Computed properties of TiGeAs (I4mm)

This crystal was built from NbGeAs (I4mm) by replacing Nb by Ti.

How was it computed?
Structure relaxed by r2SCAN in our DFT code. Relaxed separately: the hybrid HSE06 (our DFT code) and PBEsol (our DFT code).

Computing times, on virtual CPUs of a shared AMD EPYC server
Method | k-points | One run
r2SCAN (our DFT code) | 12×12×12 | 44 s on 1 CPU
PBEsol (our DFT code) | 12×12×12 | 23 s on 1 CPU
r2SCAN+SOC (VASP) | 12×12×12 | not given
TM (VASP) | 12×12×12 | not given
HSE06 (our DFT code) | 10×10×10 | 39 s on 4 CPUs
RPA@r2SCAN (VASP) | n/a | not given
PBEsol+DMFT (w2dynamics) | 18×18×18 | not given
One run is the wall time to compute the 3-atom cell from scratch, at fixed geometry with those k-points, plus any analysis of its bands, orbitals and charges, which differs between methods. The RPA's time for a cell covers about twenty starts of its program, on the primitive cell and several k-meshes, which count as one run. DMFT's k-points and times are for primitive cells, which can have fewer atoms, and one run covers its bands and all the iterations of its loop.

HSE06 tends to make a metal's bands too wide and its moments too large, so a GGA is often nearer to measurement. The density of states is a broadened average over interpolated bands, and can be 20% or more from the value at the Fermi level itself.

Where are the atoms?
data_TiGeAs
_symmetry_space_group_name_H-M 'I4mm'
_symmetry_Int_Tables_number 107
_cell_length_a 3.36
_cell_length_b 3.36
_cell_length_c 8.508
_cell_angle_alpha 90
_cell_angle_beta 90
_cell_angle_gamma 90
loop_
_atom_site_label
_atom_site_fract_x
_atom_site_fract_y
_atom_site_fract_z
Ge1 0 0 0.6649
As1 0 0 0.3495
Ti1 0 0 0.9969

What does the calculation predict?
Formation energy (eV/atom): r2SCAN gives −0.457, HSE06 gives −0.494, PBEsol gives −0.564
Volume per atom (Å³): r2SCAN gives 16.01, HSE06 gives 15.73, PBEsol gives 15.61
Bulk modulus (GPa): HSE06 gives 120, PBEsol gives 119
Density of states at E_F (states/eV per atom): r2SCAN gives 0.34, HSE06 gives 0.26, PBEsol gives 0.35
Shear modulus (GPa): HSE06 gives 115, PBEsol gives 110
Debye temperature from elasticity (K): HSE06 gives 533, PBEsol gives 521

It has no band gap in r2SCAN, and the states at the Fermi level are mainly Ti d. It has none in HSE06 either. The machine-learned potential PET-OMat-S disagrees on the shear modulus, giving 79 GPa. Dynamical mean-field theory (PBEsol+DMFT in w2dynamics; U = 3.7 eV and J = 0.57 eV on Ti d; a static U of 2 eV on As p) describes the paramagnet at 600 K. Such results depend on U and J, and some true Mott insulators stay metals. The paramagnet is a Fermi liquid. It has a mass enhancement of 1.1 and no large unscreened d moment.

What is known of its stability?
At 0 K, r2SCAN finds no imaginary vibration at the zone centre. The RPA's numerical error is about 5 meV per atom in a crystal with a clear gap and 15 in one without, or at times three times that, so it doesn't resolve smaller differences. In RPA@r2SCAN (VASP), at the r2SCAN geometry, this crystal's formation energy from the elements is −0.439 eV/atom.